Relaxed structures: ZrIr2Zn

In ZrIr2Zn, every Zn atom was replaced by Li, Ga or In. Each began in the structure of ZrIr2Zn, and the atoms and the lattice relaxed within its symmetry.

ZrIr2Zn (P4/mmm), relaxed in PBEsol (our DFT code):
{"group": "P4/mmm", "cell": {"a": 4.131, "c": 3.57}, "sites": [["Ir", "2e", 0, 0.5, 0.5], ["Zn", "1c", 0.5, 0.5, 0], ["Zr", "1a", 0, 0, 0]]}

ZrIr2Zn (P4/mmm), relaxed in LDA (Quantum ESPRESSO):
{"group": "P4/mmm", "cell": {"a": 4.097, "c": 3.547}, "sites": [["Ir", "2e", 0, 0.5, 0.5], ["Zn", "1c", 0.5, 0.5, 0], ["Zr", "1a", 0, 0, 0]]}

ZrIr2Zn (P4/mmm), relaxed in vdW-DF3-opt1 (Quantum ESPRESSO):
{"group": "P4/mmm", "cell": {"a": 4.147, "c": 3.572}, "sites": [["Ir", "2e", 0, 0.5, 0.5], ["Zn", "1c", 0.5, 0.5, 0], ["Zr", "1a", 0, 0, 0]]}

ZrIr2Zn (P4/mmm), relaxed in LAK (VASP):
{"group": "P4/mmm", "cell": {"a": 4.237, "c": 3.582}, "sites": [["Ir", "2e", 0, 0.5, 0.5], ["Zn", "1c", 0.5, 0.5, 0], ["Zr", "1a", 0, 0, 0]]}

ZrIr2Zn (P4/mmm), relaxed in HSE06 (our DFT code):
{"group": "P4/mmm", "cell": {"a": 4.222, "c": 3.462}, "sites": [["Ir", "2e", 0, 0.5, 0.5], ["Zn", "1c", 0.5, 0.5, 0], ["Zr", "1a", 0, 0, 0]]}

ZrIr2Zn (P4/mmm), relaxed in vdW-DF2 (SIESTA):
{"group": "P4/mmm", "cell": {"a": 4.313, "c": 3.643}, "sites": [["Ir", "2e", 0, 0.5, 0.5], ["Zn", "1c", 0.5, 0.5, 0], ["Zr", "1a", 0, 0, 0]]}

ZrIr2Li (P4/mmm), relaxed in PBEsol (our DFT code):
{"group": "P4/mmm", "cell": {"a": 4.055, "c": 3.616}, "sites": [["Ir", "2e", 0, 0.5, 0.5], ["Li", "1c", 0.5, 0.5, 0], ["Zr", "1a", 0, 0, 0]]}

ZrIr2Li (P4/mmm), relaxed in LDA (Quantum ESPRESSO):
{"group": "P4/mmm", "cell": {"a": 4.025, "c": 3.585}, "sites": [["Ir", "2e", 0, 0.5, 0.5], ["Li", "1c", 0.5, 0.5, 0], ["Zr", "1a", 0, 0, 0]]}

ZrIr2Li (P4/mmm), relaxed in vdW-DF3-opt1 (Quantum ESPRESSO):
{"group": "P4/mmm", "cell": {"a": 4.089, "c": 3.591}, "sites": [["Ir", "2e", 0, 0.5, 0.5], ["Li", "1c", 0.5, 0.5, 0], ["Zr", "1a", 0, 0, 0]]}

ZrIr2Li (P4/mmm), relaxed in LAK (VASP):
{"group": "P4/mmm", "cell": {"a": 4.188, "c": 3.578}, "sites": [["Ir", "2e", 0, 0.5, 0.5], ["Li", "1c", 0.5, 0.5, 0], ["Zr", "1a", 0, 0, 0]]}

ZrIr2Li (P4/mmm), relaxed in HSE06 (our DFT code):
{"group": "P4/mmm", "cell": {"a": 4.15, "c": 3.482}, "sites": [["Ir", "2e", 0, 0.5, 0.5], ["Li", "1c", 0.5, 0.5, 0], ["Zr", "1a", 0, 0, 0]]}

ZrIr2Li (P4/mmm), relaxed in vdW-DF2 (SIESTA):
{"group": "P4/mmm", "cell": {"a": 4.307, "c": 3.582}, "sites": [["Ir", "2e", 0, 0.5, 0.5], ["Li", "1c", 0.5, 0.5, 0], ["Zr", "1a", 0, 0, 0]]}

ZrIr2Ga (P4/mmm), relaxed in PBEsol (our DFT code):
{"group": "P4/mmm", "cell": {"a": 4.159, "c": 3.597}, "sites": [["Ga", "1c", 0.5, 0.5, 0], ["Ir", "2e", 0, 0.5, 0.5], ["Zr", "1a", 0, 0, 0]]}

ZrIr2Ga (P4/mmm), relaxed in LDA (Quantum ESPRESSO):
{"group": "P4/mmm", "cell": {"a": 4.126, "c": 3.577}, "sites": [["Ga", "1c", 0.5, 0.5, 0], ["Ir", "2e", 0, 0.5, 0.5], ["Zr", "1a", 0, 0, 0]]}

ZrIr2Ga (P4/mmm), relaxed in vdW-DF3-opt1 (Quantum ESPRESSO):
{"group": "P4/mmm", "cell": {"a": 4.171, "c": 3.606}, "sites": [["Ga", "1c", 0.5, 0.5, 0], ["Ir", "2e", 0, 0.5, 0.5], ["Zr", "1a", 0, 0, 0]]}

ZrIr2Ga (P4/mmm), relaxed in LAK (VASP):
{"group": "P4/mmm", "cell": {"a": 4.242, "c": 3.621}, "sites": [["Ga", "1c", 0.5, 0.5, 0], ["Ir", "2e", 0, 0.5, 0.5], ["Zr", "1a", 0, 0, 0]]}

ZrIr2Ga (P4/mmm), relaxed in HSE06 (our DFT code):
{"group": "P4/mmm", "cell": {"a": 4.187, "c": 3.572}, "sites": [["Ga", "1c", 0.5, 0.5, 0], ["Ir", "2e", 0, 0.5, 0.5], ["Zr", "1a", 0, 0, 0]]}

ZrIr2Ga (P4/mmm), relaxed in vdW-DF2 (SIESTA):
{"group": "P4/mmm", "cell": {"a": 4.34, "c": 3.702}, "sites": [["Ga", "1c", 0.5, 0.5, 0], ["Ir", "2e", 0, 0.5, 0.5], ["Zr", "1a", 0, 0, 0]]}

ZrIr2In (P4/mmm), relaxed in LDA (Quantum ESPRESSO):
{"group": "P4/mmm", "cell": {"a": 4.25, "c": 3.642}, "sites": [["In", "1c", 0.5, 0.5, 0], ["Ir", "2e", 0, 0.5, 0.5], ["Zr", "1a", 0, 0, 0]]}

ZrIr2In (P4/mmm), relaxed in vdW-DF3-opt1 (Quantum ESPRESSO):
{"group": "P4/mmm", "cell": {"a": 4.303, "c": 3.667}, "sites": [["In", "1c", 0.5, 0.5, 0], ["Ir", "2e", 0, 0.5, 0.5], ["Zr", "1a", 0, 0, 0]]}

ZrIr2In (P4/mmm), relaxed in LAK (VASP):
{"group": "P4/mmm", "cell": {"a": 4.398, "c": 3.678}, "sites": [["In", "1c", 0.5, 0.5, 0], ["Ir", "2e", 0, 0.5, 0.5], ["Zr", "1a", 0, 0, 0]]}

ZrIr2In (P4/mmm), relaxed in vdW-DF2 (SIESTA):
{"group": "P4/mmm", "cell": {"a": 4.483, "c": 3.758}, "sites": [["In", "1c", 0.5, 0.5, 0], ["Ir", "2e", 0, 0.5, 0.5], ["Zr", "1a", 0, 0, 0]]}

ZrIr2Li (P4/mmm), held on the lattice of ZrIr2Zn, relaxed in r2SCAN (our DFT code):
{"group": "P4/mmm", "cell": {"a": 4.172, "c": 3.563}, "sites": [["Ir", "2e", 0, 0.5, 0.5], ["Li", "1c", 0.5, 0.5, 0], ["Zr", "1a", 0, 0, 0]]}

ZrIr2Li (P4/mmm), held on the lattice of ZrIr2Zn, relaxed in PBEsol (our DFT code):
{"group": "P4/mmm", "cell": {"a": 4.131, "c": 3.57}, "sites": [["Ir", "2e", 0, 0.5, 0.5], ["Li", "1c", 0.5, 0.5, 0], ["Zr", "1a", 0, 0, 0]]}

ZrIr2Li (P4/mmm), held on the lattice of ZrIr2Zn, relaxed in LDA (Quantum ESPRESSO):
{"group": "P4/mmm", "cell": {"a": 4.097, "c": 3.547}, "sites": [["Ir", "2e", 0, 0.5, 0.5], ["Li", "1c", 0.5, 0.5, 0], ["Zr", "1a", 0, 0, 0]]}

ZrIr2Li (P4/mmm), held on the lattice of ZrIr2Zn, relaxed in vdW-DF3-opt1 (Quantum ESPRESSO):
{"group": "P4/mmm", "cell": {"a": 4.147, "c": 3.572}, "sites": [["Ir", "2e", 0, 0.5, 0.5], ["Li", "1c", 0.5, 0.5, 0], ["Zr", "1a", 0, 0, 0]]}

ZrIr2Li (P4/mmm), held on the lattice of ZrIr2Zn, relaxed in LAK (VASP):
{"group": "P4/mmm", "cell": {"a": 4.237, "c": 3.582}, "sites": [["Ir", "2e", 0, 0.5, 0.5], ["Li", "1c", 0.5, 0.5, 0], ["Zr", "1a", 0, 0, 0]]}

ZrIr2Li (P4/mmm), held on the lattice of ZrIr2Zn, relaxed in HSE06 (our DFT code):
{"group": "P4/mmm", "cell": {"a": 4.222, "c": 3.462}, "sites": [["Ir", "2e", 0, 0.5, 0.5], ["Li", "1c", 0.5, 0.5, 0], ["Zr", "1a", 0, 0, 0]]}

ZrIr2Li (P4/mmm), held on the lattice of ZrIr2Zn, relaxed in vdW-DF2 (SIESTA):
{"group": "P4/mmm", "cell": {"a": 4.313, "c": 3.643}, "sites": [["Ir", "2e", 0, 0.5, 0.5], ["Li", "1c", 0.5, 0.5, 0], ["Zr", "1a", 0, 0, 0]]}
